Relaxed structures from a DFT study of Se on As's site in BAs (F-43m)

They can include metastable forms, forms that only their symmetry keeps from distorting, and reference structures, such as a clean host or a free molecule. Many lattices were held, and may come from another functional.

A supercell with the defect (31 As, 32 B and 1 Se atoms, charge +1), relaxed in r2SCAN:
64
Lattice="0 9.573 0 -9.573 0 0 0 0 9.573" pbc="T T T"
B -4.782 0 0
B -2.398 2.393 0
B 0 4.791 0
B -7.18 7.175 0
Se -8.376 1.197 1.197
As -3.59 1.197 1.197
As -5.976 3.597 1.207
As -1.204 3.597 1.186
As -8.376 5.983 1.197
As -3.59 5.983 1.197
As -5.976 8.369 1.186
As -1.204 8.37 1.207
B -2.398 0 2.393
B -4.782 2.393 2.393
B -0.027 2.42 2.42
B -7.18 4.791 2.393
B -2.394 4.788 2.399
B -4.786 7.179 2.399
B 0 7.175 2.393
B -7.153 9.547 2.42
As -5.976 1.207 3.597
As -1.204 1.186 3.597
As -8.366 3.597 3.597
As -3.59 3.592 3.592
As -5.981 5.983 3.592
As -1.199 5.983 3.592
As -8.387 8.369 3.597
As -3.59 8.374 3.592
B 0 0 4.791
B -7.18 2.393 4.791
B -2.394 2.398 4.788
B -4.785 4.788 4.788
B -0.005 4.788 4.788
B -7.175 7.179 4.788
B -2.394 7.179 4.788
B -4.786 9.568 4.788
As -8.376 1.197 5.983
As -3.59 1.197 5.983
As -5.981 3.592 5.983
As -1.199 3.592 5.983
As -8.376 5.983 5.983
As -3.59 5.983 5.983
As -5.981 8.374 5.983
As -1.199 8.374 5.983
B -7.18 0 7.175
B -4.786 2.398 7.179
B 0 2.393 7.175
B -7.175 4.788 7.179
B -2.394 4.788 7.179
B -4.785 7.179 7.179
B -0.005 7.179 7.179
B -2.394 9.568 7.179
As -5.976 1.186 8.37
As -1.204 1.207 8.37
As -8.387 3.597 8.37
As -3.59 3.592 8.374
As -5.981 5.983 8.374
As -1.199 5.983 8.374
As -8.366 8.37 8.37
As -3.59 8.374 8.374
B -7.154 2.42 9.547
B -0.026 9.547 9.547
B -4.786 4.787 9.568
B -2.394 7.179 9.568

A supercell with the defect (107 As, 108 B and 1 Se atoms, charge +1), relaxed in r2SCAN:
216
Lattice="0 14.3596 0 -14.3596 0 0 0 0 14.3596" pbc="T T T"
B -9.566 0.001 0
B -4.788 -0.001 -0.001
B -7.178 2.394 -0.001
B -2.399 2.393 0
B -4.787 4.787 0
B 0.001 4.793 0
B -11.965 7.182 -0.001
B -2.394 7.181 0
B -9.572 9.573 0
B -4.786 9.573 -0.001
B -0.001 9.572 -0.001
B -11.967 11.96 0
B -7.179 11.966 0
Se -13.162 1.197 1.196
As -8.371 1.197 1.197
As -3.595 1.196 1.197
As -10.762 3.598 1.207
As -5.983 3.591 1.197
As -1.204 3.597 1.187
As -13.163 5.988 1.197
As -8.376 5.984 1.198
As -3.591 5.983 1.196
As -10.769 8.376 1.197
As -5.983 8.376 1.197
As -1.198 8.376 1.197
As -13.163 10.764 1.197
As -8.376 10.769 1.196
As -3.591 10.769 1.198
As -10.762 13.155 1.187
As -5.983 13.162 1.197
As -1.205 13.155 1.208
B -7.178 -0.001 2.394
B -2.4 0 2.393
B -9.566 2.393 2.392
B -4.788 2.394 2.394
B -0.027 2.419 2.42
B -11.967 4.793 2.392
B -7.179 4.787 2.393
B -2.395 4.788 2.399
B -9.572 7.181 2.393
B -4.786 7.18 2.394
B -0.001 7.182 2.394
B -11.965 9.572 2.394
B -7.18 9.573 2.394
B -2.394 9.572 2.393
B -9.571 11.965 2.399
B -4.787 11.966 2.393
B 0 11.959 2.393
B -11.94 14.333 2.42
As -10.762 1.207 3.597
As -5.983 1.196 3.591
As -1.205 1.186 3.598
As -13.153 3.597 3.597
As -8.374 3.592 3.592
As -3.593 3.59 3.591
As -10.767 5.986 3.592
As -5.983 5.984 3.591
As -1.198 5.986 3.591
As -13.163 8.376 3.591
As -8.376 8.376 3.591
As -3.591 8.376 3.591
As -10.769 10.767 3.591
As -5.984 10.768 3.591
As -1.2 10.766 3.593
As -13.174 13.155 3.598
As -8.374 13.162 3.591
As -3.594 13.16 3.593
B -4.787 0 4.787
B 0 0 4.793
B -11.967 2.393 4.793
B -7.179 2.393 4.787
B -2.395 2.399 4.788
B -9.572 4.787 4.787
B -4.787 4.788 4.788
B -0.006 4.788 4.788
B -11.966 7.181 4.787
B -7.179 7.18 4.787
B -2.394 7.181 4.788
B -9.572 9.572 4.788
B -4.787 9.573 4.787
B 0 9.572 4.787
B -11.96 11.965 4.788
B -7.179 11.965 4.788
B -2.394 11.965 4.788
B -9.571 14.354 4.788
As -13.163 1.196 5.988
As -8.376 1.197 5.984
As -3.591 1.195 5.984
As -10.768 3.592 5.986
As -5.984 3.59 5.984
As -1.198 3.59 5.986
As -13.162 5.983 5.984
As -8.376 5.984 5.984
As -3.591 5.984 5.984
As -10.769 8.376 5.984
As -5.983 8.376 5.984
As -1.198 8.376 5.984
As -13.164 10.769 5.984
As -8.376 10.769 5.984
As -3.591 10.768 5.985
As -10.769 13.162 5.986
As -5.984 13.162 5.984
As -1.2 13.16 5.987
B -11.965 -0.001 7.181
B -7.18 -0.001 7.18
B -2.394 0 7.181
B -9.572 2.393 7.18
B -4.786 2.395 7.179
B -0.001 2.394 7.181
B -11.966 4.787 7.18
B -7.179 4.787 7.18
B -2.394 4.788 7.181
B -9.572 7.18 7.18
B -4.787 7.18 7.18
B -0.001 7.18 7.18
B -11.965 9.573 7.179
B -7.179 9.573 7.18
B -2.394 9.573 7.18
B -9.572 11.965 7.181
B -4.787 11.966 7.18
B 0 11.966 7.181
As -10.769 1.196 8.377
As -5.983 1.196 8.377
As -1.198 1.196 8.377
As -13.163 3.591 8.377
As -8.376 3.59 8.376
As -3.591 3.59 8.377
As -10.769 5.984 8.376
As -5.983 5.983 8.377
As -1.197 5.984 8.377
As -13.163 8.376 8.377
As -8.376 8.376 8.377
As -3.591 8.376 8.377
As -10.769 10.769 8.377
As -5.983 10.769 8.377
As -1.198 10.768 8.377
As -13.163 13.162 8.377
As -8.376 13.162 8.377
As -3.591 13.162 8.377
B -9.572 0.001 9.572
B -4.786 -0.001 9.573
B -0.001 -0.001 9.571
B -11.965 2.395 9.571
B -7.179 2.395 9.573
B -2.394 2.393 9.572
B -9.571 4.788 9.571
B -4.786 4.787 9.572
B 0.001 4.787 9.572
B -11.965 7.18 9.573
B -7.179 7.181 9.572
B -2.393 7.18 9.573
B -9.572 9.573 9.572
B -4.787 9.573 9.572
B -0.001 9.573 9.573
B -11.966 11.966 9.572
B -7.179 11.966 9.573
B -2.394 11.965 9.572
As -13.163 1.197 10.765
As -8.376 1.195 10.769
As -3.591 1.197 10.769
As -10.769 3.591 10.766
As -5.983 3.59 10.769
As -1.199 3.592 10.767
As -13.164 5.984 10.769
As -8.376 5.984 10.769
As -3.591 5.984 10.769
As -10.769 8.377 10.769
As -5.983 8.376 10.769
As -1.197 8.376 10.769
As -13.162 10.769 10.769
As -8.376 10.769 10.769
As -3.591 10.769 10.769
As -10.767 13.16 10.767
As -5.984 13.162 10.769
As -1.198 13.162 10.767
B -11.966 0.001 11.96
B -7.179 0.001 11.966
B -9.57 2.4 11.964
B -4.787 2.393 11.965
B 0.001 2.393 11.96
B -11.96 4.789 11.964
B -7.178 4.788 11.964
B -2.394 4.788 11.965
B -9.571 7.181 11.964
B -4.786 7.18 11.965
B 0.001 7.181 11.966
B -11.966 9.573 11.965
B -7.179 9.573 11.965
B -2.394 9.572 11.965
B -9.572 11.966 11.965
B -4.787 11.965 11.965
B -0.006 11.965 11.964
B -2.395 14.354 11.964
As -10.762 1.187 13.155
As -5.983 1.196 13.162
As -1.204 1.207 13.156
As -13.173 3.598 13.155
As -8.373 3.591 13.162
As -3.593 3.592 13.161
As -10.769 5.986 13.162
As -5.983 5.984 13.162
As -1.199 5.986 13.161
As -13.163 8.376 13.162
As -8.376 8.377 13.162
As -3.591 8.376 13.163
As -10.767 10.767 13.161
As -5.984 10.769 13.163
As -1.198 10.766 13.162
As -13.153 13.155 13.156
As -8.374 13.16 13.161
As -3.593 13.162 13.162
B -11.938 2.421 14.332
B -0.027 14.333 14.333
B -9.57 4.789 14.353
B -7.179 7.18 14.358
B -2.395 11.965 14.354

A supercell with the defect (31 As, 32 B and 1 Se atoms, charge +1), relaxed in HSE06 with r2SCAN's correction to the forces for the k-mesh:
64
Lattice="0 9.5368 0 -9.5368 0 0 0 0 9.5368" pbc="T T T"
Se -8.346 1.19 1.194
As -3.577 1.191 1.193
As -5.955 3.581 1.204
As -1.2 3.582 1.183
As -8.346 5.959 1.193
As -3.577 5.959 1.193
As -5.955 8.337 1.183
As -1.199 8.337 1.203
B -2.388 0.001 2.383
B -4.763 2.385 2.383
B -0.021 2.408 2.405
B -7.152 4.774 2.383
B -2.384 4.77 2.388
B -9.535 7.149 2.383
B -4.767 7.153 2.388
B -7.129 9.516 2.405
As -5.955 1.202 3.584
As -1.2 1.181 3.584
As -8.335 3.582 3.584
As -3.577 3.577 3.579
As -5.96 5.959 3.579
As -1.195 5.96 3.579
As -8.356 8.337 3.584
As -3.577 8.342 3.579
B -9.535 0.001 4.772
B -7.152 2.385 4.772
B -2.384 2.39 4.768
B -4.766 4.771 4.768
B -0.004 4.77 4.768
B -7.147 7.153 4.768
B -2.384 7.153 4.768
B -4.767 9.533 4.768
As -8.346 1.191 5.962
As -3.577 1.191 5.962
As -5.959 3.577 5.962
As -1.195 3.577 5.961
As -8.346 5.959 5.962
As -3.577 5.96 5.961
As -5.959 8.342 5.962
As -1.195 8.342 5.961
B -7.152 0.001 7.147
B -9.536 2.385 7.147
B -4.767 2.39 7.151
B -7.147 4.77 7.151
B -2.384 4.771 7.15
B -4.766 7.153 7.15
B -0.004 7.153 7.151
B -2.384 9.533 7.151
As -5.955 1.181 8.339
As -1.2 1.202 8.339
As -8.356 3.581 8.34
As -3.577 3.577 8.344
As -5.959 5.959 8.344
As -1.195 5.959 8.344
As -8.335 8.337 8.339
As -3.577 8.342 8.344
B -4.763 0.001 9.536
B -7.13 2.407 9.514
B -2.388 2.385 9.536
B -9.536 4.774 9.536
B -4.767 4.77 9.531
B -7.152 7.149 9.536
B -2.384 7.153 9.531
B -0.021 9.516 9.514

A supercell with the defect (31 As, 32 B and 1 Se atoms, charge +1), relaxed in PBEsol with r2SCAN's correction to the forces for the k-mesh:
64
Lattice="0 9.5552 0 -9.5552 0 0 0 0 9.5552" pbc="T T T"
B -7.165 7.162 -0.001
Se -8.362 1.193 1.196
As -3.584 1.193 1.195
As -5.967 3.589 1.206
As -1.202 3.588 1.184
As -8.362 5.971 1.195
As -3.584 5.971 1.195
As -5.967 8.354 1.184
As -1.202 8.354 1.206
B -2.393 0.001 2.388
B -4.772 2.39 2.388
B -0.02 2.41 2.409
B -7.165 4.783 2.388
B -2.388 4.779 2.393
B -4.776 7.167 2.393
B 0.001 7.162 2.388
B -7.145 9.535 2.409
As -5.967 1.204 3.59
As -1.202 1.183 3.591
As -8.351 3.588 3.59
As -3.584 3.584 3.586
As -5.971 5.971 3.586
As -1.197 5.971 3.586
As -8.373 8.353 3.591
As -3.584 8.358 3.586
B 0.001 0.001 4.782
B -7.165 2.39 4.782
B -2.388 2.395 4.777
B -4.775 4.78 4.778
B -0.004 4.779 4.777
B -7.16 7.167 4.777
B -2.389 7.166 4.778
B -4.776 9.551 4.777
As -8.362 1.193 5.973
As -3.584 1.193 5.973
As -5.971 3.584 5.973
As -1.197 3.584 5.973
As -8.362 5.971 5.973
As -3.584 5.971 5.973
As -5.971 8.358 5.973
As -1.197 8.358 5.973
B -7.165 0.001 7.161
B -9.554 2.39 7.161
B -4.776 2.395 7.165
B -7.16 4.779 7.165
B -2.389 4.78 7.164
B -4.775 7.166 7.164
B -0.004 7.167 7.165
B -2.388 9.551 7.165
As -5.967 1.183 8.355
As -1.201 1.204 8.356
As -8.373 3.589 8.355
As -3.584 3.584 8.36
As -5.971 5.971 8.36
As -1.197 5.971 8.36
As -8.351 8.354 8.356
As -3.584 8.358 8.36
B -7.145 2.411 9.533
B -4.776 4.779 9.549
B -2.388 7.167 9.549
B -0.02 9.535 9.534
B -4.772 0.001 9.554
B -2.393 2.39 9.554
B -9.554 4.783 9.554
